Relaxed structures: Ge2Si

In Ge2Si, a fraction x of the Ge atoms was replaced by Sn. Every composition used one cell of 12 atoms with 8 of these sites, and the atoms and the lattice relaxed.

Ge2Si (Imma), relaxed in r2SCAN+SOC:
{"group": "Imma", "cell": {"a": 3.951, "b": 11.857, "c": 5.591}, "sites": [["Ge", "8h", 0, 0.0862, 0.3786], ["Si", "4e", 0, 0.25, 0.6317]]}

Ge2Si (Imma), relaxed in HSE06:
{"group": "Imma", "cell": {"a": 3.956, "b": 11.872, "c": 5.597}, "sites": [["Ge", "8h", 0, 0.0863, 0.3788], ["Si", "4e", 0, 0.25, 0.6321]]}

SnGe7Si4 (P1), relaxed in HSE06:
12
Lattice="-4.0052 0.0022 -5.6694 -4.005 -0.0022 5.6693 2.0026 6.0128 2.8324" pbc="T T T"
Si -1.994 2.897 -2.024
Si -4.003 2.976 -0.749
Ge -3.923 4.976 0.611
Ge -0.086 4.978 0.622
Ge -4.014 1.027 0.695
Ge 0.011 1.15 0.745
Ge -2.001 1.065 2.144
Sn -6.008 4.98 2.15
Ge -2.005 4.973 2.139
Ge -6.007 1.027 2.151
Si -2.01 3.013 3.588
Si -4.006 3.015 4.923

SnGeSi (Cm), relaxed in r2SCAN:
{"group": "Cm", "cell": {"a": 7.216, "b": 12.489, "c": 4.147, "beta": 125.07}, "sites": [["Ge", "4b", 0.3584, 0.156, 0.1084], ["Si", "2a", 0.1206, 0, 0.8706], ["Si", "2a", 0.4059, 0.5, 0.1559], ["Sn", "4b", 0.1283, 0.3376, 0.8783]]}

SnGeSi (Cm), relaxed in PBEsol (doubtful: it relaxed to a cell whose proportions differ from the given one's by over 8%):
{"group": "Cm", "cell": {"a": 7.199, "b": 12.458, "c": 4.136, "beta": 125.06}, "sites": [["Ge", "4b", 0.3582, 0.1559, 0.1083], ["Si", "2a", 0.1198, 0, 0.8698], ["Si", "2a", 0.4063, 0.5, 0.1563], ["Sn", "4b", 0.1288, 0.3378, 0.8787]]}

SnGeSi (started in Cm), relaxed in HSE06:
{"group": "Imm2", "cell": {"a": 4.145, "b": 12.486, "c": 5.903}, "sites": [["Ge", "4d", 0, 0.1561, 0.8913], ["Si", "2a", 0, 0, 0.1299], ["Si", "2b", 0, 0.5, 0.8447], ["Sn", "4d", 0, 0.3377, 0.1214]]}

Sn3GeSi2 (P-1), relaxed in PBEsol (doubtful: it relaxed to a cell whose proportions differ from the given one's by over 8%):
{"group": "P-1", "cell": {"a": 7.358, "b": 7.365, "c": 7.368, "alpha": 70.0, "beta": 80.44, "gamma": 60.29}, "sites": [["Ge", "2i", 0.1965, 0.596, 0.1982], ["Si", "2i", 0.4914, 0.5749, 0.3224], ["Si", "2i", 0.4974, 0.0788, 0.8256], ["Sn", "2i", 0.1672, 0.1193, 0.6996], ["Sn", "2i", 0.189, 0.2232, 0.2999], ["Sn", "2i", 0.1903, 0.7068, 0.8208]]}

Sn3GeSi2 (P-1), relaxed in HSE06:
{"group": "P-1", "cell": {"a": 7.376, "b": 7.38, "c": 7.382, "alpha": 70.03, "beta": 80.43, "gamma": 60.28}, "sites": [["Ge", "2i", 0.1955, 0.5965, 0.1976], ["Si", "2i", 0.4915, 0.5745, 0.3216], ["Si", "2i", 0.4977, 0.0777, 0.8251], ["Sn", "2i", 0.1676, 0.1184, 0.6992], ["Sn", "2i", 0.1884, 0.2241, 0.3004], ["Sn", "2i", 0.1896, 0.7074, 0.8208]]}

Sn2Si (C2/m), relaxed in r2SCAN:
{"group": "C2/m", "cell": {"a": 7.572, "b": 13.152, "c": 4.328, "beta": 124.85}, "sites": [["Si", "4i", 0.0981, 0, 0.848], ["Sn", "8j", 0.1418, 0.3446, 0.8918]]}

Sn2Si (C2/m), relaxed in PBEsol (doubtful: it relaxed to a cell whose proportions differ from the given one's by over 8%):
{"group": "C2/m", "cell": {"a": 7.544, "b": 13.09, "c": 4.311, "beta": 124.85}, "sites": [["Si", "4i", 0.0962, 0.5, 0.8461], ["Sn", "8j", 0.1425, 0.1551, 0.8925]]}

Sn2Si (C2/m), relaxed in r2SCAN+SOC:
{"group": "C2/m", "cell": {"a": 7.569, "b": 13.147, "c": 4.328, "beta": 124.87}, "sites": [["Si", "4i", 0.0981, 0, 0.848], ["Sn", "8j", 0.1417, 0.3446, 0.8916]]}

Sn2Si (started in C2/m), relaxed in HSE06:
{"group": "Imma", "cell": {"a": 4.321, "b": 13.134, "c": 6.202}, "sites": [["Si", "4e", 0, 0.25, 0.6511], ["Sn", "8h", 0, 0.0944, 0.3913]]}
